Monoclinic LiAg3V4O12 from first principles

The starting structure is that of AgVO3 (Cm), with the Ag on one of its sites replaced by Li.

VASP relaxed the atoms and the lattice in PBE+U, with PBE PAW potentials (Li_sv, O, V_pv, Ag), a 520 eV cutoff, Gaussian smearing of 0.05 eV, U = 3.25 eV on V d and 6×3×6 k-points along the computed cell's own vectors. r2SCAN was run once at that geometry, with no U, from the same starting spins. The spins are collinear and spin–orbit coupling is left out, so no moment has an orbital part. An atom's moment is the part within a sphere round it, so the atoms' moments needn't add up to the cell's.

Computing times, on virtual CPUs of a shared Intel Xeon server
Method | k-points | Work | Runs | Total CPU time
PBE+U (VASP) | 6×3×6 | 1 cell of 20 atoms, relaxed | 5 | 2.6 h
r2SCAN (VASP) | 6×3×6 | 1 cell of 20 atoms, fixed geometry | 1 | 73 min
A total includes any relaxation, mostly from another method's geometry, and further runs for band edges, spin states, other properties or references, whose cells and meshes can differ.

The PBE+U formation energy is against the pure elements, each relaxed by the same method but with no U on V. It includes the fitted corrections of Wang et al. (2021) that the Materials Project uses: −0.687 eV for each O and −1.700 eV for each V. In a test on known compounds, such values lay typically 0.05 eV per atom from measured enthalpies, and over 0.18 in one case of ten. It doesn't show whether the crystal is stable against other compounds.

Net spin moment of the 20-atom cell: PBE+U gives 0.00 μB, r2SCAN gives 0.01 μB
Formation energy: PBE+U gives −1.908 eV/atom
Volume: PBE+U gives 12.65 Å³ per atom

In PBE+U the state given has no atom with a moment of 0.1 μB or more, and a gap at the computed k-points. Its spins started with sizes of 3 μB on V. The crystal was first relaxed from a start with parallel spins, and two other patterns of signs were then tried at that geometry. Both ended with much the same moments as the first. An order that wasn't tried may lie lower. The relaxation kept the symmetry of the atoms and their starting spins. Any distortions of under 0.02 Å were then averaged out.

The crystal is monoclinic (Cm). Its 20-atom cell in fractional coordinates:
a, b, c = 3.622, 8.114, 9.033 Å; α, β, γ = 103.19°, 101.57°, 90°
Li 0.0002 0.5019 0.0004
O 0.3495 0.6995 0.6991
O 0.2617 0.23 0.5234
O 0.5857 0.5972 0.1714
O 0.8857 0.9743 0.7715
O 0.6474 0.2932 0.2948
O 0.11 0.0231 0.22
O 0.1882 0.4974 0.3764
O 0.7383 0.7607 0.4766
O 0.8087 0.4929 0.6173
O 0.0294 0.2702 0.0588
O 0.9662 0.7284 0.9325
O 0.4133 0.4021 0.8266
V 0.6762 0.565 0.3525
V 0.1224 0.2393 0.2447
V 0.3226 0.4319 0.6452
V 0.8728 0.7577 0.7455
Ag 0.7493 0.0415 0.4985
Ag 0.5473 0.8628 0.0946
Ag 0.4499 0.1334 0.8997

Spin moments in μB, in the same order of atoms:
PBE+U: 0.00 0.00 0.00 0.00 0.00 0.00 0.00 0.00 0.00 0.00 0.00 0.00 0.00 0.00 0.00 0.00 0.00 0.00 0.00 0.00
r2SCAN: 0.00 0.00 0.00 0.00 0.00 0.00 0.00 0.00 0.00 0.00 0.00 0.00 0.00 0.00 0.00 0.00 0.00 0.00 0.00 0.00